Relaxed structures: NbAl3

In NbAl3, every Nb atom was replaced by V or Ta. Each began in the structure of NbAl3, and the atoms and the lattice relaxed within its symmetry.

VAl3 (I4/mmm), held on the lattice of NbAl3, relaxed in PBE (VASP):
{"group": "I4/mmm", "cell": {"a": 3.853, "c": 8.641}, "sites": [["Al", "2b", 0, 0, 0.5], ["Al", "4d", 0, 0.5, 0.25], ["V", "2a", 0, 0, 0]]}

VAl3 (I4/mmm), held on the lattice of NbAl3, relaxed in r2SCAN (our DFT code):
{"group": "I4/mmm", "cell": {"a": 3.834, "c": 8.578}, "sites": [["Al", "2b", 0, 0, 0.5], ["Al", "4d", 0, 0.5, 0.25], ["V", "2a", 0, 0, 0]]}

VAl3 (I4/mmm), held on the lattice of NbAl3, relaxed in WC (SIESTA):
{"group": "I4/mmm", "cell": {"a": 3.831, "c": 8.576}, "sites": [["Al", "2b", 0, 0, 0.5], ["Al", "4d", 0, 0.5, 0.25], ["V", "2a", 0, 0, 0]]}
